Tetragonal ScPt5In2 from first principles

This crystal was modelled from ScPd5In2 (I4/mmm) by replacing Pd by Pt.

How was it computed?
VASP relaxed the cell in r2SCAN, with PBE PAW potentials (Sc_sv, In_d, Pt), a 450 eV cutoff, Gaussian smearing of 0.1 eV. A copy was also relaxed with PBEsol (GPAW) and the machine-learned potential PET-OMat-S.

Computing times, on virtual CPUs of a shared Intel Xeon server
Method | k-points | One run
r2SCAN (VASP) | 9×9×9 | not given
r2SCAN (GPAW) | 9×9×9 | 18 min on 8 CPUs
PBEsol (GPAW) | 9×9×9 | 4.5 min on 8 CPUs
TM (VASP) | 9×9×9 | not given
PET-OMat-S | n/a | under 1 s on 1 CPU
One run is the wall time to compute the 8-atom cell from scratch, at fixed geometry with those k-points, plus any analysis of its bands, orbitals and charges, which differs between methods.

The density of states is a broadened average over interpolated bands, and can be 20% or more from the value at the Fermi level itself.

Where are the atoms?
data_ScPt5In2
_symmetry_space_group_name_H-M 'I4/mmm'
_symmetry_Int_Tables_number 139
_cell_length_a 4.136
_cell_length_b 4.136
_cell_length_c 15.648
_cell_angle_alpha 90
_cell_angle_beta 90
_cell_angle_gamma 90
loop_
_atom_site_label
_atom_site_fract_x
_atom_site_fract_y
_atom_site_fract_z
Sc1 0 0 0
Pt1 0 0 0.5
Pt2 0 0.5 0.125
In1 0 0 0.2541

What is known of its stability?
At 0 K, PET-OMat-S finds no imaginary vibration in a supercell of 32 atoms.

What does the calculation predict?
Property | Method and value
Formation energy (eV/atom) | r2SCAN gives −0.773, PBEsol gives −0.710, PET-OMat-S gives −0.693
Volume per atom (Å³) | r2SCAN gives 16.73, PBEsol gives 16.37, PET-OMat-S gives 17.06
Bulk modulus (GPa) | PET-OMat-S gives 168
Density of states at E_F (states/eV per atom) | r2SCAN gives 0.27, PBEsol gives 0.29

It has no band gap in r2SCAN, and the states at the Fermi level are mainly Pt d.